Ti3ReS4Se4 (P-6m2)

This crystal was built from Mo3ReS4Se4 (P-6m2; itself made from MoS2 by substitution) by replacing Mo by Ti.

We optimised the atoms and lattice with plane-wave PBE+D3(BJ) in GPAW, keeping the symmetry. We then ran LDA (VASP) on the result.

Computing times, on virtual CPUs of a shared server
Method | k-points | One run
PBE+D3(BJ) (GPAW) | 12×12×2 | 2.8 min on 8 CPUs
LDA (VASP) | 12×12×2 | not given
One run is the wall time to compute the 12-atom cell from scratch, at fixed geometry with those k-points, plus any analysis of its bands, orbitals and charges, which differs between methods.

A machine-learned potential finds that this structure, once disturbed, distorts and gains at least 6 meV per atom. The density of states is a broadened average over interpolated bands, and can be 20% or more from the value at the Fermi level itself. The formation energy's elemental references include the S8 molecule.

data_Ti3ReS4Se4
_symmetry_space_group_name_H-M 'P-6m2'
_symmetry_Int_Tables_number 187
_cell_length_a 3.346
_cell_length_b 3.346
_cell_length_c 23.98
_cell_angle_alpha 90
_cell_angle_beta 90
_cell_angle_gamma 120
loop_
_atom_site_label
_atom_site_fract_x
_atom_site_fract_y
_atom_site_fract_z
S1 0.6667 0.3333 0.1898
S2 0.3333 0.6667 0.4399
Se1 0.3333 0.6667 0.0685
Se2 0.6667 0.3333 0.3201
Ti1 0.6667 0.3333 0
Ti2 0.3333 0.6667 0.2491
Re1 0.6667 0.3333 0.5

Method | Formation energy (eV/atom) | Volume per atom (Å³) | Density of states within 0.4 eV of E_F (states/eV per atom)
PBE+D3(BJ) | −0.916 | 19.38 | 0.44
LDA | n/a | n/a | 0.49

It has no band gap in PBE+D3(BJ), and the states at the Fermi level are mainly Re d and Ti d.